Relaxed structures: ZrTiSi4

One point defect at a time was put into ZrTiSi4: Si vacancy (site 1 of 4); Si vacancy (site 2 of 4); Si vacancy (site 4 of 4). The perfect cell has 30 atoms. Its lattice was held, and the atoms relaxed.

A neutral Si vacancy (site 1 of 4) in ZrTiSi4 (Amm2), 30-atom cell, relaxed in PBEsol:
29
Lattice="7.1859 3.607 0 -3.593 7.214 0 1.7965 -3.607 7.0022" pbc="T T T"
Si 5.389 3.77 0.667
Si 5.389 7.051 0.667
Si 1.796 3.607 0.933
Si -1.788 7.217 0.943
Si 1.788 7.211 0.943
Ti 3.604 1.821 1.437
Ti -0.011 5.393 1.437
Ti 3.593 9.017 1.42
Ti 0.034 1.806 1.453
Ti 3.559 5.408 1.453
Si 3.593 0 3.419
Si 1.803 1.802 3.425
Si 5.415 1.814 3.432
Si -0.017 3.603 3.406
Si 3.61 3.611 3.406
Si 7.179 3.596 3.407
Si -1.822 5.4 3.432
Si 1.79 5.412 3.425
Si 5.389 5.41 3.406
Si 3.6 7.225 3.407
Zr 1.805 0.005 5.547
Zr 5.381 -0.005 5.547
Zr 1.796 3.607 5.545
Zr 5.388 3.625 5.553
Zr 5.391 7.196 5.553
Si 3.564 -1.803 6.352
Si 0.004 1.803 6.368
Si 3.622 1.803 6.352
Si 3.589 5.411 6.368

A neutral Si vacancy (site 2 of 4) in ZrTiSi4 (Amm2), 30-atom cell, relaxed in PBEsol:
29
Lattice="7.1859 3.607 0 -3.593 7.214 0 1.7965 -3.607 7.0022" pbc="T T T"
Si -1.782 3.59 0.879
Si 1.859 3.613 0.9
Si -1.859 7.208 0.9
Si 1.782 7.231 0.879
Ti 3.549 1.748 1.42
Ti 0.044 1.859 1.42
Ti 0 5.41 1.415
Ti 3.558 5.464 1.413
Ti 3.628 8.964 1.413
Si 3.625 3.611 3.34
Si 7.154 3.603 3.34
Si 3.589 -0.004 3.393
Si 1.796 1.803 3.405
Si 5.394 1.823 3.371
Si 0.004 3.611 3.393
Si -1.806 5.404 3.401
Si 1.806 5.417 3.401
Si 5.384 5.391 3.371
Si 3.593 7.214 3.396
Zr 1.775 -0.023 5.533
Zr 5.374 0.006 5.519
Zr -1.781 3.601 5.519
Zr 1.818 3.63 5.533
Zr 5.389 3.607 5.549
Si 3.593 -1.803 6.325
Si 0.013 1.811 6.312
Si 3.58 1.796 6.312
Si 7.186 1.666 6.534
Si 3.593 5.548 6.534

A neutral Si vacancy (site 4 of 4) in ZrTiSi4 (Amm2), 30-atom cell, relaxed in PBEsol:
29
Lattice="7.1859 3.607 0 -3.593 7.214 0 1.7965 -3.607 7.0022" pbc="T T T"
Si -1.796 3.607 0.895
Si 1.797 3.612 0.895
Si 1.796 7.209 0.895
Si 5.433 3.612 0.994
Si -1.84 7.209 0.994
Ti -0.003 1.848 1.408
Ti 3.593 1.803 1.416
Ti 0.003 5.418 1.415
Ti 3.59 5.403 1.415
Ti 3.596 8.972 1.408
Si 3.607 0.04 3.394
Si 1.736 1.761 3.396
Si 5.45 1.846 3.396
Si -0.039 3.629 3.393
Si 3.579 3.567 3.394
Si 5.428 5.348 3.4
Si 1.796 5.41 3.4
Si -1.835 5.473 3.4
Si 3.632 7.192 3.393
Zr 1.827 0.004 5.544
Zr 5.382 -0.009 5.532
Zr -1.796 3.607 5.531
Zr 1.804 3.616 5.532
Zr 5.359 3.603 5.544
Si -0.004 1.808 6.312
Si 3.593 1.803 6.311
Si 7.189 1.799 6.312
Si 3.586 -1.823 6.355
Si 3.6 5.43 6.355
